Relaxed structures: CsF

One point defect at a time was put into CsF: F vacancy; Cs vacancy; O interstitial. The perfect cell has 32 atoms. Its lattice was held, and the atoms relaxed.

CsF (Fm-3m), relaxed in PBE (Quantum ESPRESSO):
{"group": "Fm-3m", "cell": {"a": 6.108}, "sites": [["Cs", "4a", 0, 0, 0], ["F", "4b", 0, 0, 0.5]]}

A neutral F vacancy in CsF (Fm-3m), 32-atom cell, spin-polarized, relaxed in PBE (Quantum ESPRESSO):
{"group": "Im-3m", "cell": {"a": 12.216}, "sites": [["Cs", "8c", 0.25, 0.25, 0.25], ["Cs", "12d", 0, 0.25, 0.5], ["Cs", "12e", 0, 0, 0.2585], ["F", "6b", 0, 0, 0.5], ["F", "24h", 0, 0.2511, 0.2511]]}

A neutral Cs vacancy in CsF (Fm-3m), 32-atom cell, spin-polarized, relaxed in PBE (Quantum ESPRESSO):
{"group": "Im-3m", "cell": {"a": 12.216}, "sites": [["Cs", "6b", 0, 0, 0.5], ["Cs", "24h", 0, 0.2458, 0.2458], ["F", "8c", 0.25, 0.25, 0.25], ["F", "12d", 0, 0.25, 0.5], ["F", "12e", 0, 0, 0.2674]]}

A neutral O interstitial in CsF (Fm-3m), 32-atom cell, relaxed in PBE (Quantum ESPRESSO):
{"group": "I4mm", "cell": {"a": 12.216, "c": 12.216}, "sites": [["Cs", "2a", 0, 0, 0.2203], ["Cs", "2a", 0, 0, 0.7723], ["Cs", "4b", 0, 0.5, 0.2539], ["Cs", "8c", 0.2498, 0.2498, 0.2535], ["Cs", "8d", 0, 0.251, 0.5051], ["Cs", "8d", 0, 0.2558, 0.002], ["F", "2a", 0, 0, 0.4404], ["F", "2a", 0, 0, 0.9968], ["F", "4b", 0, 0.5, 0.0044], ["F", "8c", 0.2495, 0.2495, 0.0033], ["F", "8d", 0, 0.2499, 0.251], ["F", "8d", 0, 0.2543, 0.7564], ["O", "2a", 0, 0, 0.5644]]}
